Relaxed structures: HfTa3Si4

Hydrostatic pressure was applied to HfTa3Si4. The atoms and the lattice relaxed at each pressure.

HfTa3Si4 (Pmm2), unstable to distortion according to a learned potential, relaxed in PBE (GPAW):
{"group": "Pmm2", "cell": {"a": 3.346, "b": 8.027, "c": 4.931}, "sites": [["Hf", "1c", 0.5, 0, 0.4903], ["Si", "2g", 0, 0.2566, 0.6199], ["Si", "2h", 0.5, 0.2498, 0.1066], ["Ta", "1a", 0, 0, 0.9867], ["Ta", "1b", 0, 0.5, 0.9907], ["Ta", "1d", 0.5, 0.5, 0.4853]]}

HfTa3Si4 (Pmm2), at 2.5 GPa, relaxed in PBE (GPAW) (doubtful):
{"group": "Pmm2", "cell": {"a": 3.295, "b": 8.063, "c": 4.908}, "sites": [["Hf", "1c", 0.5, 0, 0.4884], ["Si", "2g", 0, 0.2563, 0.6216], ["Si", "2h", 0.5, 0.2499, 0.1083], ["Ta", "1a", 0, 0, 0.9853], ["Ta", "1b", 0, 0.5, 0.9887], ["Ta", "1d", 0.5, 0.5, 0.4837]]}

HfTa3Si4 (Pmm2), at 5 GPa, relaxed in PBE (GPAW):
{"group": "Pmm2", "cell": {"a": 3.268, "b": 8.06, "c": 4.879}, "sites": [["Hf", "1c", 0.5, 0, 0.4883], ["Si", "2g", 0, 0.256, 0.6214], ["Si", "2h", 0.5, 0.25, 0.1087], ["Ta", "1a", 0, 0, 0.9854], ["Ta", "1b", 0, 0.5, 0.9884], ["Ta", "1d", 0.5, 0.5, 0.4837]]}

HfTa3Si4 (Pmm2), at 7.5 GPa, relaxed in PBE (GPAW):
{"group": "Pmm2", "cell": {"a": 3.252, "b": 8.044, "c": 4.848}, "sites": [["Hf", "1c", 0.5, 0, 0.4889], ["Si", "2g", 0, 0.2558, 0.6205], ["Si", "2h", 0.5, 0.25, 0.1085], ["Ta", "1a", 0, 0, 0.9861], ["Ta", "1b", 0, 0.5, 0.9886], ["Ta", "1d", 0.5, 0.5, 0.4843]]}

HfTa3Si4 (Pmm2), at 10 GPa, relaxed in PBE (GPAW):
{"group": "Pmm2", "cell": {"a": 3.24, "b": 8.022, "c": 4.815}, "sites": [["Hf", "1c", 0.5, 0, 0.4899], ["Si", "2g", 0, 0.2556, 0.6192], ["Si", "2h", 0.5, 0.25, 0.108], ["Ta", "1a", 0, 0, 0.9872], ["Ta", "1b", 0, 0.5, 0.9893], ["Ta", "1d", 0.5, 0.5, 0.4853]]}
